Relaxed structures: RhAl

The outermost plane of Al on both faces of a (110) film of RhAl was replaced by Ti, Fe or Zr. The film has 8 atoms in its cell. They relaxed, at the in-plane lattice that an earlier step gave it.

A (110) film of RhAl, about 8 Å thick, relaxed in PBE (VASP):
8
Lattice="3.0096 0 0 0 4.2562 0 0 0 19.3679" pbc="T T F"
Al 0 2.128 6.459
Rh 1.505 0 6.588
Al 0 0 8.603
Rh 1.505 2.128 8.662
Rh 1.505 0 10.706
Al 0 2.128 10.765
Rh 1.505 2.128 12.78
Al 0 0 12.909

A (110) film of RhAl, about 8 Å thick, with Ti for the outermost Al, relaxed in PBE (VASP):
8
Lattice="3.0096 0 0 0 4.2562 0 0 0 19.4884" pbc="T T F"
Ti 0 2.128 6.43
Rh 1.505 0 6.629
Al 0 0 8.675
Rh 1.505 2.128 8.652
Rh 1.505 0 10.837
Al 0 2.128 10.813
Rh 1.505 2.128 12.86
Ti 0 0 13.058

A (110) film of RhAl, about 8 Å thick, with Fe for the outermost Al, spin-polarized, relaxed in PBE (VASP):
8
Lattice="3.0096 0 0 0 4.2562 0 0 0 19.4884" pbc="T T F"
Fe 0 2.128 6.522
Rh 1.505 0 6.692
Al 0 0 8.691
Rh 1.505 2.128 8.675
Rh 1.505 0 10.813
Al 0 2.128 10.797
Rh 1.505 2.128 12.796
Fe 0 0 12.966

A (110) film of RhAl, about 8 Å thick, with Zr for the outermost Al, relaxed in PBE (VASP):
8
Lattice="3.0096 0 0 0 4.2562 0 0 0 19.4884" pbc="T T F"
Zr 0 2.128 6.187
Rh 1.505 0 6.609
Rh 1.505 2.128 8.645
Al 0 0 8.696
Rh 1.505 0 10.843
Al 0 2.128 10.793
Rh 1.505 2.128 12.879
Zr 0 0 13.301
